Trigonal Zn3Ga5 from first principles

The starting structure is a calculated one from the Alexandria database (agm005534667).

How was it computed?
r2SCAN: meta-GGA DFT (our DFT code), gave the structure
HSE06: hybrid DFT (our DFT code), relaxed for itself
PBEsol: plane-wave DFT (our DFT code), relaxed for itself
MACE-MPA-0: machine-learned potential, relaxed for itself

Computing times, on virtual CPUs of a shared AMD EPYC server
Method | k-points | One run
r2SCAN (our DFT code) | 8×8×8 | 49 s on 1 CPU
r2SCAN (GPAW) | 8×8×8 | not given
PBEsol (our DFT code) | 8×8×8 | 34 s on 1 CPU
r2SCAN+D3(BJ) (GPAW) | 8×8×8 | not given
HISS (our DFT code) | 7×7×7 | 35 s on 8 CPUs
HSE06 (our DFT code) | 7×7×7 | 34 s on 8 CPUs
MACE-MPA-0 | n/a | under 1 s on 1 CPU
One run is the wall time to compute the 8-atom cell from scratch, at fixed geometry with those k-points, plus any analysis of its bands, orbitals and charges, which differs between methods.

r2SCAN: This metal's shear constants change too much with the k-mesh or smearing to give. HSE06 tends to make a metal's bands too wide and its moments too large, so a GGA is often nearer to measurement. The density of states is a broadened average over interpolated bands, and can be 20% or more from the value at the Fermi level itself.

Where are the atoms?
The crystal is trigonal (R-3m). Its primitive cell in fractional coordinates:
a, b, c = 5.358, 5.358, 5.358 Å; α, β, γ = 71.25°, 71.25°, 71.25°
Zn 0 0 0.5
Zn 0.5 0 0
Zn 0 0.5 0
Ga 0 0 0
Ga 0.5 0.5 0.5
Ga 0.5 0.5 0
Ga 0 0.5 0.5
Ga 0.5 0 0.5

What does the calculation predict?
Method | Formation energy (eV/atom) | Volume per atom (Å³) | Bulk modulus (GPa) | Density of states within 0.4 eV of E_F (states/eV per atom)
r2SCAN | 0.101 | 16.72 | 66 | 0.31
HSE06 | 0.052 | 17.35 | 61 | 0.27
PBEsol | 0.045 | 16.49 | 67 | 0.34
MACE-MPA-0 | 0.028 | 17.67 | 51 | n/a

It has no band gap in r2SCAN. It has none in HISS or HSE06 either. With 10×10×10 k-points in place of 8×8×8, r2SCAN gives a density of states within 0.4 eV of E_F of 0.28 states/eV per atom.

What is known of its stability?
At 0 K, PBEsol finds it unstable, with imaginary vibration at the zone centre (down to 38i cm⁻¹). In r2SCAN it is unstable against its elements.